Relaxed structures: Ca3Pd2

One point defect at a time was put into Ca3Pd2: Ca vacancy (4-fold site); N interstitial. The perfect cell has 30 atoms. Its lattice was held, and the atoms relaxed.

Ca3Pd2 (P4/mbm), relaxed in r2SCAN+D3(BJ)-ATM:
{"group": "P4/mbm", "cell": {"a": 7.742, "c": 4.13}, "sites": [["Ca", "2a", 0, 0, 0], ["Ca", "4h", 0.1608, 0.6608, 0.5], ["Pd", "4g", 0.1288, 0.3712, 0]]}

A neutral Ca vacancy (4-fold site) in Ca3Pd2 (P4/mbm), 30-atom cell, relaxed in r2SCAN:
{"group": "P4/m", "cell": {"a": 7.787, "c": 12.473}, "sites": [["Ca", "1c", 0.5, 0.5, 0], ["Ca", "2g", 0, 0, 0.3428], ["Ca", "2h", 0.5, 0.5, 0.3229], ["Ca", "4k", 0.1663, 0.6549, 0.5], ["Ca", "8l", 0.1509, 0.6765, 0.1583], ["Pd", "4j", 0.1421, 0.3932, 0], ["Pd", "8l", 0.1267, 0.3718, 0.3274]]}

A neutral Ca vacancy (4-fold site) in Ca3Pd2 (P4/mbm), 30-atom cell, relaxed in PBEsol:
{"group": "P4/m", "cell": {"a": 7.709, "c": 12.298}, "sites": [["Ca", "1c", 0.5, 0.5, 0], ["Ca", "2g", 0, 0, 0.3434], ["Ca", "2h", 0.5, 0.5, 0.3216], ["Ca", "4k", 0.1666, 0.6543, 0.5], ["Ca", "8l", 0.1502, 0.6776, 0.1585], ["Pd", "4j", 0.1425, 0.3933, 0], ["Pd", "8l", 0.1273, 0.372, 0.3277]]}

A neutral Ca vacancy (4-fold site) in Ca3Pd2 (P4/mbm), 30-atom cell, relaxed in r2SCAN+D3(BJ)-ATM:
{"group": "P4/m", "cell": {"a": 7.742, "c": 12.389}, "sites": [["Ca", "1c", 0.5, 0.5, 0], ["Ca", "2g", 0, 0, 0.343], ["Ca", "2h", 0.5, 0.5, 0.3224], ["Ca", "4k", 0.1669, 0.6549, 0.5], ["Ca", "8l", 0.1506, 0.6773, 0.1582], ["Pd", "4j", 0.1423, 0.3917, 0], ["Pd", "8l", 0.1274, 0.3714, 0.3274]]}

A neutral N interstitial in Ca3Pd2 (P4/mbm), 30-atom cell, relaxed in r2SCAN:
{"group": "P4/m", "cell": {"a": 7.787, "c": 12.473}, "sites": [["Ca", "1b", 0, 0, 0.5], ["Ca", "1d", 0.5, 0.5, 0.5], ["Ca", "2g", 0, 0, 0.1551], ["Ca", "2h", 0.5, 0.5, 0.1787], ["Ca", "4j", 0.2067, 0.6319, 0], ["Ca", "8l", 0.1567, 0.6645, 0.3355], ["N", "1c", 0.5, 0.5, 0], ["Pd", "4k", 0.1316, 0.371, 0.5], ["Pd", "8l", 0.1144, 0.3652, 0.1735]]}

A neutral N interstitial in Ca3Pd2 (P4/mbm), 30-atom cell, relaxed in PBEsol:
{"group": "P4/m", "cell": {"a": 7.709, "c": 12.298}, "sites": [["Ca", "1b", 0, 0, 0.5], ["Ca", "1d", 0.5, 0.5, 0.5], ["Ca", "2g", 0, 0, 0.1549], ["Ca", "2h", 0.5, 0.5, 0.1797], ["Ca", "4j", 0.2058, 0.6328, 0], ["Ca", "8l", 0.1568, 0.6645, 0.3356], ["N", "1c", 0.5, 0.5, 0], ["Pd", "4k", 0.1318, 0.371, 0.5], ["Pd", "8l", 0.1146, 0.3648, 0.1734]]}

A neutral N interstitial in Ca3Pd2 (P4/mbm), 30-atom cell, relaxed in r2SCAN+D3(BJ)-ATM:
{"group": "P4/m", "cell": {"a": 7.742, "c": 12.389}, "sites": [["Ca", "1b", 0, 0, 0.5], ["Ca", "1d", 0.5, 0.5, 0.5], ["Ca", "2g", 0, 0, 0.1548], ["Ca", "2h", 0.5, 0.5, 0.1794], ["Ca", "4j", 0.2064, 0.6325, 0], ["Ca", "8l", 0.1567, 0.6648, 0.3354], ["N", "1c", 0.5, 0.5, 0], ["Pd", "4k", 0.1323, 0.3707, 0.5], ["Pd", "8l", 0.1148, 0.3645, 0.1732]]}
